Monoclinic La8Pd2Se2SO3 from first principles

La8Pd2Se2SO3 was derived from La4PdSeS2 (P2/m) by replacing 75% of the S by O in an ordered pattern.

How was it computed?
PBEsol: plane-wave DFT (VASP), gave the structure
MACE-MPA-0: machine-learned potential, relaxed for itself

Computing times, on virtual CPUs of a shared AMD EPYC server
Method | k-points | One run
PBEsol (VASP) | 5×5×5 | 5.2 min on 16 CPUs
MACE-MPA-0 | n/a | under 1 s on 1 CPU
One run is the wall time to compute the 16-atom cell from scratch, at fixed geometry with those k-points, plus any analysis of its bands, orbitals and charges, which differs between methods.

The formation energy's elemental references include the S8 molecule. The density of states is a broadened average over interpolated bands, and can be 20% or more from the value at the Fermi level itself.

Where are the atoms?
Monoclinic, C2/m (No. 12), with a = 13.900 Å, b = 7.814 Å, c = 8.127 Å, β = 125.2°
O 4f (1/4, 1/4, 1/2), 2c (0, 0, 1/2)
S 2d (0, 1/2, 1/2)
Se 4e (1/4, 1/4, 0)
Pd 2a (0, 0, 0), 2b (0, 1/2, 0)
La 4i (0.2359, 0, 0.705), 4i (0.2556, 0, 0.289), 8j (0.0134, 0.238, 0.281)

What is known of its stability?
At 0 K, MACE-MPA-0 finds no imaginary vibration at the zone centre. Its PBEsol energy of mixing from La4PdSeS2 and La4PdSeO2 in the P2/m structure is +32 meV/atom.

What does the calculation predict?
Method | Formation energy (eV/atom) | Volume per atom (Å³) | Bulk modulus (GPa) | Density of states within 0.4 eV of E_F (states/eV per atom)
PBEsol | −1.912 | 22.55 | n/a | 0.58
MACE-MPA-0 | −1.923 | 23.36 | 71 | n/a

It has no band gap in PBEsol.